Computed properties of FePd3Pt (Cm)

FePd3Pt was derived from FePt4 (I4/m) by replacing 75% of the Pt by Pd in an ordered pattern.

Structure relaxed by r2SCAN in a DFT program. Relaxed separately: the hybrid HSE06 and PBEsol.

Computing times, on virtual CPUs of a shared AMD EPYC server
Method | k-points | One run
r2SCAN | 12×12×12 | 2.9 min on 4 CPUs
PBEsol | 12×12×12 | 2.9 min on 2 CPUs
HSE06 | 10×10×10 | 1.8 min on 16 CPUs
PBEsol+DMFT (w2dynamics) | 10×10×10 | not given
One run is the wall time to compute the 5-atom cell from scratch, at fixed geometry with those k-points, plus any analysis of its bands, orbitals and charges, which differs between methods. DMFT's k-points and times are for primitive cells, which can have fewer atoms, and one run covers its bands and all the iterations of its loop.

HSE06 tends to make a metal's bands too wide and its moments too large, so a GGA is often nearer to measurement. Bulk FePd3Pt was computed with parallel spins. At its relaxed geometry under PBEsol, the lower of two antiparallel starts ends about 20 meV per magnetic atom higher, and no other order was tried.

data_FePd3Pt
_symmetry_space_group_name_H-M 'Cm'
_symmetry_Int_Tables_number 8
_cell_length_a 8.62
_cell_length_b 3.887
_cell_length_c 6.093
_cell_angle_alpha 90
_cell_angle_beta 134.35
_cell_angle_gamma 90
loop_
_atom_site_label
_atom_site_fract_x
_atom_site_fract_y
_atom_site_fract_z
Fe1 0.9984 0 0.9953
Pd1 0.3987 0 0.1961
Pt1 0.6017 0 0.8078
Pd2 0.201 0 0.5985
Pd3 0.8002 0 0.4023

Property | Method and value
Formation energy (eV/atom) | r2SCAN gives −0.157, HSE06 gives −0.302, PBEsol gives −0.084
Spin moment per atom (μB) | r2SCAN gives 0.93, HSE06 gives 0.96, PBEsol gives 0.88
Volume per atom (Å³) | r2SCAN gives 14.60, HSE06 gives 14.70, PBEsol gives 14.21
Bulk modulus (GPa) | r2SCAN gives 198, PBEsol gives 212

It has no band gap in r2SCAN, and the states at the Fermi level are mainly Pd d and Fe d. It has none in HSE06 either. Dynamical mean-field theory (PBEsol+DMFT in w2dynamics; U = 6.6 eV and J = 0.82 eV on Fe d; U = 5.1 eV and J = 0.7 eV on Pd d) describes the paramagnet at 600 K. Such results depend on U and J. The paramagnet is a bad metal, in which d electrons of Fe scatter too strongly to form quasiparticles, so it has no mass enhancement. It has unscreened d moments of up to 3.0 μB.

At 0 K, PBEsol finds no imaginary vibration at the zone centre. Its r2SCAN energy of mixing from FePt4 and FePd4 in the I4/m structure is −12 meV/atom.